Relaxed structures: RbCN5O2

In RbCN5O2, one Rb atom in 4 was replaced by Na, Sr or Ba. All runs used one cell of 36 atoms, in which the atoms and the lattice relaxed.

RbCN5O2 (P1), relaxed in r2SCAN:
36
Lattice="-6.0142 2.581 0.0054 6.0144 7.7434 -0.0059 0.5907 -5.1618 -8.7864" pbc="T T T"
Rb 0.592 -4.87 -8.772
Rb 0.593 0.293 -8.772
O -2.165 -0.498 -8.114
O 3.849 2.083 -8.119
O 1.824 -2.324 -7.949
O 1.825 2.838 -7.949
N -2.986 0.304 -7.689
N 3.029 2.885 -7.694
C -2.533 1.358 -6.844
C 3.481 3.94 -6.849
N -1.262 1.513 -6.483
N 4.752 4.094 -6.489
N 2.666 -0.299 -6.346
N 2.666 4.863 -6.346
N -1.293 -2.575 -5.707
N -1.292 2.587 -5.707
N -2.541 3.046 -5.621
N 3.473 5.628 -5.626
Rb 0.296 -0.293 -4.379
Rb 0.296 4.87 -4.38
O -2.461 0.498 -3.721
O 3.553 3.079 -3.726
O 1.529 2.325 -3.555
O 1.529 7.487 -3.555
N -3.281 -0.304 -3.296
N 2.733 2.278 -3.301
C -2.828 3.804 -2.451
C 3.186 6.385 -2.457
N -1.557 3.65 -2.09
N 4.457 6.231 -2.096
N 2.37 5.462 -1.953
N -3.644 2.881 -1.948
N -1.588 2.575 -1.314
N 4.426 5.157 -1.319
N -2.837 2.117 -1.227
N 3.177 4.698 -1.233

RbCN5O2 (started in P1), relaxed in PBEsol (doubtful: it relaxed to a cell whose proportions differ from the given one's by over 8%):
{"group": "Cc", "cell": {"a": 11.954, "b": 5.271, "c": 8.762, "beta": 94.5}, "sites": [["C", "4a", 0.249, 0.2666, 0.7792], ["N", "4a", 0.1387, 0.499, 0.1474], ["N", "4a", 0.1403, 0.2964, 0.7356], ["N", "4a", 0.2429, 0.4118, 0.1395], ["N", "4a", 0.2915, 0.0667, 0.8769], ["N", "4a", 0.3146, 0.4426, 0.7227], ["O", "4a", 0.2248, 0.0874, 0.4225], ["O", "4a", 0.3938, 0.0597, 0.9094], ["Rb", "4a", 0.4997, 0.4288, 0.4976]]}

RbCN5O2 (P1), relaxed in r2SCAN50:
36
Lattice="-5.9765 2.5646 0.0234 5.9789 7.6994 -0.0228 0.6119 -5.1324 -8.7309" pbc="T T T"
Rb 0.611 -4.813 -8.717
Rb 0.612 0.319 -8.717
O -2.121 -0.447 -8.053
O 3.856 2.12 -8.076
O 1.875 -2.289 -7.928
O 1.876 2.843 -7.928
N 3.046 2.89 -7.669
N -2.932 0.323 -7.646
C -2.496 1.365 -6.789
C 3.482 3.933 -6.812
N 4.727 4.095 -6.452
N -1.251 1.528 -6.429
N 2.67 -0.308 -6.305
N 2.671 4.824 -6.305
N -1.301 -2.558 -5.654
N -1.3 2.574 -5.654
N -2.518 3.004 -5.564
N 3.46 5.572 -5.588
Rb 0.303 -0.32 -4.351
Rb 0.304 4.812 -4.351
O -2.431 0.451 -3.68
O 3.546 3.019 -3.703
O 1.57 2.285 -3.567
O 1.571 7.417 -3.567
N -3.24 -0.324 -3.28
N 2.738 2.243 -3.303
C -2.801 3.764 -2.425
C 3.176 6.331 -2.448
N -1.557 3.603 -2.062
N 4.421 6.17 -2.086
N -3.611 2.871 -1.919
N 2.366 5.439 -1.942
N -1.605 2.557 -1.286
N 4.372 5.125 -1.31
N -2.823 2.125 -1.199
N 3.154 4.693 -1.222

Na substituting for Rb in RbCN5O2 (P1), 1 in 4, relaxed in r2SCAN:
36
Lattice="-5.8428 2.5701 -0.0265 5.8763 7.7834 0.0276 0.5089 -5.1727 -8.6848" pbc="T T T"
O 4.2 2.244 -8.096
O 1.652 -2.401 -7.955
O -2.158 -0.584 -8.048
O 2.073 2.572 -7.822
N -2.994 0.226 -7.676
N 3.243 2.86 -7.626
C -2.571 1.297 -6.839
C 3.526 3.98 -6.792
N 2.45 -0.33 -6.364
N -1.311 1.45 -6.437
N 4.765 4.305 -6.434
N 2.593 4.782 -6.293
N -1.287 -2.42 -5.679
N -1.358 2.541 -5.691
N -2.606 3.016 -5.661
N 3.291 5.648 -5.569
Rb 0.279 4.857 -4.421
Rb 0.251 -0.216 -4.293
O -2.56 0.548 -3.671
O 3.429 3.008 -3.608
O 1.346 7.468 -3.387
O 1.368 2.409 -3.308
N -3.316 -0.305 -3.219
N 2.578 2.278 -3.123
C 3.112 6.438 -2.389
C -2.852 3.768 -2.315
N -1.579 3.477 -2.067
N 4.407 6.342 -2.099
N 2.373 5.461 -1.869
N -3.718 2.938 -1.729
N 4.476 5.251 -1.357
N -1.661 2.406 -1.289
N 3.258 4.724 -1.214
N -2.938 2.084 -1.091
Na -0.085 0.835 -0.113
Rb -0.008 5.51 -0.044

Na substituting for Rb in RbCN5O2 (P1), 1 in 4, relaxed in PBEsol (doubtful: it relaxed to a cell whose proportions differ from the given one's by over 8%):
36
Lattice="-5.8193 2.5834 0.0955 5.9998 8.1584 -0.0692 0.6079 -5.3809 -8.5824" pbc="T T T"
Rb 0.692 0.402 -8.559
Na 0.504 -4.363 -8.135
O 4.392 2.431 -7.988
O -2.003 -0.506 -7.858
O 2.24 2.753 -7.903
O 1.774 -2.382 -7.718
N 3.392 3.058 -7.632
N -2.826 0.287 -7.423
C 3.601 4.223 -6.829
C -2.372 1.376 -6.627
N 4.81 4.56 -6.379
N 2.636 5.054 -6.437
N 2.638 -0.255 -6.257
N -1.097 1.535 -6.264
N 3.286 5.946 -5.69
N -1.418 -2.506 -5.587
N -1.122 2.64 -5.534
N -2.369 3.117 -5.475
Rb 0.458 4.909 -4.273
Rb 0.31 -0.355 -4.152
O -2.512 0.364 -3.644
O 3.635 3.105 -3.569
O 1.594 2.365 -3.471
O 1.486 7.691 -3.544
N -3.306 -0.477 -3.228
N 2.79 2.299 -3.186
C 3.188 6.632 -2.472
C -2.615 3.802 -2.256
N 4.478 6.465 -2.182
N -1.354 3.599 -1.868
N 2.393 5.715 -1.914
N -3.474 2.892 -1.789
N 4.483 5.398 -1.403
N 3.235 4.949 -1.237
N -2.709 2.084 -1.079
N -1.441 2.504 -1.123

Sr substituting for Rb in RbCN5O2 (P1), 1 in 4, spin-polarized, relaxed in r2SCAN:
36
Lattice="-5.5216 2.3995 0.049 5.767 7.7265 -0.2734 0.5593 -4.8804 -9.1308" pbc="T T T"
Sr 0.497 -4.724 -8.946
O 3.797 2.27 -8.791
O -1.803 -0.446 -8.589
O 1.743 3.116 -8.486
O 1.628 -2.289 -8.414
N 3.003 3.115 -8.251
N -2.68 0.281 -8.137
C 3.527 4.124 -7.477
C -2.301 1.362 -7.301
N 4.825 4.216 -7.169
N -1.035 1.596 -6.956
N 2.793 5.119 -6.974
N 2.357 -0.175 -6.817
N -1.123 2.649 -6.158
N -0.884 -2.41 -6.125
N 3.123 0.627 -6.094
N -2.075 -1.882 -6.004
Rb 0.664 4.82 -4.925
Rb 0.259 -0.055 -4.683
O 1.419 7.478 -3.858
O -2.405 0.717 -3.741
O 1.612 2.421 -3.679
O 3.739 2.845 -3.694
N -3.143 -0.177 -3.323
N 2.767 2.205 -3.316
C 3.172 6.544 -2.757
N 2.473 5.482 -2.365
C -2.558 3.539 -2.34
N 4.415 6.567 -2.277
N -1.367 3.096 -1.951
N -3.578 2.879 -1.791
N 3.322 4.814 -1.598
N 4.48 5.459 -1.549
N -1.663 2.11 -1.121
N -2.987 1.983 -1.025
Rb 0.236 5.458 -0.238

Sr substituting for Rb in RbCN5O2 (P1), 1 in 4, spin-polarized, relaxed in PBEsol (doubtful: it relaxed to a cell whose proportions differ from the given one's by over 8%):
36
Lattice="-5.495 2.4207 0.0724 5.7519 7.8222 -0.3143 0.5966 -4.9208 -9.1121" pbc="T T T"
Sr 0.554 -4.683 -8.946
O 3.837 2.359 -8.817
O -1.746 -0.457 -8.551
O 1.785 3.18 -8.549
O 1.647 -2.31 -8.4
N 3.029 3.191 -8.309
N -2.626 0.284 -8.107
C 3.535 4.202 -7.51
C -2.243 1.38 -7.295
N 4.831 4.309 -7.191
N 2.782 5.182 -7.002
N 2.394 -0.149 -6.865
N -0.973 1.616 -6.948
N 3.168 0.672 -6.165
N -1.057 2.699 -6.186
N -0.885 -2.424 -6.099
N -2.09 -1.91 -5.982
Rb 0.683 4.844 -4.888
Rb 0.319 -0.082 -4.732
O 1.494 7.569 -3.949
O -2.295 0.707 -3.689
O 1.623 2.407 -3.725
O -1.738 5.286 -3.595
N -3.064 -0.185 -3.309
N 2.775 2.209 -3.319
C 3.187 6.63 -2.756
N 2.461 5.567 -2.402
C -2.54 3.575 -2.309
N 4.411 6.634 -2.215
N -1.35 3.125 -1.907
N -3.566 2.924 -1.751
N 3.272 4.881 -1.607
N 4.433 5.514 -1.498
N -1.656 2.147 -1.069
N -2.981 2.032 -0.972
Rb 0.205 5.519 -0.243

Ba substituting for Rb in RbCN5O2 (P1), 1 in 4, spin-polarized, relaxed in r2SCAN:
36
Lattice="-5.7688 2.4811 -0.0071 5.8751 7.6705 -0.0332 0.5033 -5.0403 -8.9703" pbc="T T T"
Ba 0.441 -4.804 -8.821
O 3.766 2.06 -8.395
O 1.731 2.971 -8.413
O -1.986 -0.535 -8.328
O 1.712 -2.359 -8.163
N 2.937 2.932 -7.982
N -2.842 0.235 -7.902
C -2.454 1.304 -7.06
C 3.356 3.916 -7.108
N -1.192 1.524 -6.692
N 4.614 4.035 -6.672
N 2.545 4.869 -6.634
N 2.452 -0.304 -6.537
N -1.284 2.584 -5.9
N -1.312 -2.566 -5.829
N -2.555 2.973 -5.81
N 3.347 5.594 -5.835
Rb 0.206 -0.248 -4.586
Rb 0.344 4.782 -4.463
O -2.486 0.602 -3.772
O 3.329 2.978 -3.795
O 1.411 7.405 -3.569
O 1.332 2.23 -3.384
N -3.249 -0.248 -3.32
N 2.558 2.201 -3.247
C 3.16 6.402 -2.522
C -2.677 3.671 -2.401
N -1.376 3.508 -2.191
N 2.435 5.377 -2.083
N 4.423 6.377 -2.101
N -3.44 2.785 -1.757
N -1.33 2.463 -1.375
N 4.476 5.277 -1.357
N 3.29 4.682 -1.347
N -2.558 2.033 -1.116
Rb 0.177 5.446 -0.032

Ba substituting for Rb in RbCN5O2 (P1), 1 in 4, spin-polarized, relaxed in PBEsol (doubtful: it relaxed to a cell whose proportions differ from the given one's by over 8%):
36
Lattice="-5.7226 2.5116 0.0088 5.8339 7.778 -0.0559 0.5237 -5.1025 -8.9464" pbc="T T T"
Rb 0.675 0.458 -8.971
Ba 0.484 -4.809 -8.808
O 3.765 2.15 -8.4
O 1.735 3.048 -8.408
O -1.953 -0.527 -8.308
O 1.689 -2.378 -8.15
N 2.938 3.016 -7.998
N -2.812 0.249 -7.88
C 3.36 4.004 -7.123
C -2.42 1.321 -7.047
N -1.156 1.535 -6.669
N 4.623 4.127 -6.696
N 2.446 -0.293 -6.559
N 2.549 4.957 -6.643
N -1.241 2.612 -5.897
N 3.354 5.684 -5.855
N -1.258 -2.582 -5.835
N -2.507 3.019 -5.824
Rb 0.225 -0.298 -4.593
Rb 0.366 4.767 -4.427
O 3.348 2.987 -3.763
O -2.442 0.59 -3.749
O 1.412 7.461 -3.637
O 1.336 2.206 -3.431
N -3.212 -0.275 -3.319
N 2.562 2.192 -3.248
C 3.142 6.499 -2.517
C -2.649 3.696 -2.372
N -1.348 3.51 -2.15
N 2.417 5.466 -2.087
N 4.397 6.49 -2.056
N -3.429 2.827 -1.719
N -1.326 2.47 -1.326
N 3.261 4.785 -1.323
N 4.441 5.394 -1.304
N -2.562 2.066 -1.067

Ba substituting for Rb in RbCN5O2 (P1), 1 in 4, spin-polarized, relaxed in r2SCAN50:
36
Lattice="-5.7068 2.4699 0.0061 5.8435 7.7088 -0.0706 0.5126 -5.0305 -8.9012" pbc="T T T"
Rb 0.797 0.556 -8.895
Ba 0.365 -4.784 -8.752
O 1.727 3.119 -8.409
O -1.864 -0.441 -8.273
O 3.713 2.144 -8.336
O 1.812 -2.337 -8.145
N -2.73 0.259 -7.861
N 2.907 3.034 -7.94
C 3.337 4.009 -7.086
C -2.382 1.312 -6.98
N -1.155 1.553 -6.601
N 4.574 4.112 -6.649
N 2.56 4.968 -6.63
N 2.449 -0.346 -6.456
N -1.304 -2.531 -5.8
N -2.478 -2.032 -5.785
N -1.287 2.564 -5.79
N -2.535 2.9 -5.698
Rb 0.21 -0.286 -4.539
Rb 0.351 4.766 -4.484
O 3.284 2.948 -3.787
O -2.449 0.532 -3.696
O 1.465 7.392 -3.626
O 1.352 2.201 -3.374
N -3.21 -0.298 -3.304
N 2.543 2.193 -3.246
C 3.138 6.379 -2.544
C -2.612 3.672 -2.383
N -1.329 3.528 -2.2
N 2.4 5.394 -2.115
N 4.376 6.323 -2.127
N -3.338 2.8 -1.724
N -1.259 2.512 -1.388
N 3.223 4.695 -1.386
N 4.392 5.243 -1.395
N -2.445 2.083 -1.106
